Cubic HfAuPtZn from first principles

This crystal was derived from HfRhPtZn (I-4m2) by replacing Rh by Au.

We optimised the atoms and lattice with plane-wave r2SCAN, keeping the symmetry. For comparison we relaxed it with the hybrid HSE06.

Computing times, on virtual CPUs of a shared AMD EPYC server
Method | k-points | One run
r2SCAN | 12×12×12 | 1.7 min on 1 CPU
r2SCAN+SOC | 12×12×12 | 72 s on 1 CPU
HSE06 | 10×10×10 | 50 s on 8 CPUs
HISS+SOC | 10×10×10 | 4.2 min on 16 CPUs
One run is the wall time to compute the 4-atom cell from scratch, at fixed geometry with those k-points, plus any analysis of its bands, orbitals and charges, which differs between methods.

The cell's proportions changed by 24% as it relaxed. A machine-learned potential finds that this structure, once disturbed, distorts and gains at least 10 meV per atom. The plasma energy is the unscreened one, from the bands' slopes on the Fermi surface, which was sampled on a fine grid of its own, and not on the k-mesh. It is not the plasmon's energy, which is shifted by transitions between bands. Among metals that have been measured, Drude fits to optical data mostly come within 10% of such values for simple and noble metals. They are up to about 40% lower for transition metals and their compounds, and lower still for strongly correlated ones. Spin-orbit coupling can matter with Au, Hf and Pt: in tests on metals with 5d elements, it lowered the plasma energy by 5% typically and 17% at most. The product ρλ of resistivity and mean free path follows from the Fermi surface alone, which was sampled on a fine grid of its own, and not on the k-mesh. It assumes one mean free path λ for all electrons, and gives neither ρ nor λ by itself. The smaller it is, the less resistivity a thin film's or wire's surfaces add. As a guide to real films it is rough: among metals that have been measured, fits to resistivity against thickness match it for some, and are larger for most, at times tenfold. Spin-orbit coupling can matter with Au, Hf and Pt: in tests on W and Pt, it raised ρλ by 10 to 25%. HSE06 tends to make a metal's bands too wide and its moments too large, so a GGA is often nearer to measurement.

The crystal is cubic (F-43m). Its primitive cell in POSCAR format:
HfAuPtZn
1.0
-2.286 2.286 3.2329
2.286 -2.286 3.2329
2.286 2.286 -3.2329
Zn Au Hf Pt
1 1 1 1
Direct
0.5 0.5 0
0.25 0.75 0.5
0 0 0
0.75 0.25 0.5

Property | r2SCAN | HSE06
Formation energy (eV/atom) | −0.677 | −0.709
Volume per atom (Å³) | 16.89 | 17.04
Drude plasma energy (mean over directions), in eV | 6.35 | n/a
Resistivity times mean free path, ρλ (mean over directions), in 10⁻¹⁶ Ω m² | 9.6 | n/a

It has no band gap in r2SCAN. It has none in HSE06 or HISS+SOC either.

At 0 K, PBEsol in a DFT program finds no imaginary vibration at the zone centre, though the machine-learned potential MACE-MPA-0 finds almost no stiffness against one strain.